Ag2MgGeSe3Te (Cm)

This crystal was built from Ag2HgGeSe3Te (Cm) by replacing Hg by Mg.

We optimised the atoms and lattice with plane-wave r2SCAN in VASP, keeping the symmetry. We then ran the hybrid HSE06 (VASP) on the result. For comparison we relaxed it with PBEsol (GPAW).

Computing times, on virtual CPUs of a shared Intel Xeon server
Method | k-points | One run
r2SCAN (VASP) | 5×5×4 | not given
PBEsol (GPAW) | 5×5×4 | 2.9 min on 2 CPUs
HSE06 (VASP) | 3×3×3 | not given
HSEsol (VASP) | 3×3×3 | not given
One run is the wall time to compute the 8-atom cell from scratch, at fixed geometry with those k-points, plus any analysis of its bands, orbitals and charges, which differs between methods.

Spin-orbit coupling is left out of the properties listed below, though the crystal holds Te.

data_Ag2MgGeSe3Te
_symmetry_space_group_name_H-M 'Cm'
_symmetry_Int_Tables_number 8
_cell_length_a 8.493
_cell_length_b 8.332
_cell_length_c 7.449
_cell_angle_alpha 90
_cell_angle_beta 124.21
_cell_angle_gamma 90
loop_
_atom_site_label
_atom_site_fract_x
_atom_site_fract_y
_atom_site_fract_z
Ge1 0.9814 0 0.4859
Se1 0.8623 0 0.7092
Se2 0.3735 0.2688 0.2531
Ag1 0.0009 0.2321 0.0019
Te1 0.35 0 0.7381
Mg1 0.4925 0 0.4742

Mg has 3 Se at 2.60 to 2.62 and 1 Te at 2.83 Å; Ag has 3 Se at 2.64 and 1 Te at 2.77 Å; Ge has 3 Se at 2.38 to 2.40 and 1 Te at 2.59 Å.

At 0 K, the machine-learned potential PET-OMat-S finds no imaginary vibration in a supercell of 64 atoms.

Property | Method and value
Band gap (eV) | r2SCAN gives 0.40, HSE06 gives 0.95, PBEsol gives 0.00
Formation energy (eV/atom) | r2SCAN gives −0.472, PBEsol gives −0.351
Volume per atom (Å³) | r2SCAN gives 27.24, PBEsol gives 26.64
Harmonic-mean electron mass (m_e) | r2SCAN gives 0.103
Harmonic-mean hole mass (m_e) | r2SCAN gives 0.23

In r2SCAN the gap is direct; the valence edge is mainly Se p, Ag d and Te p.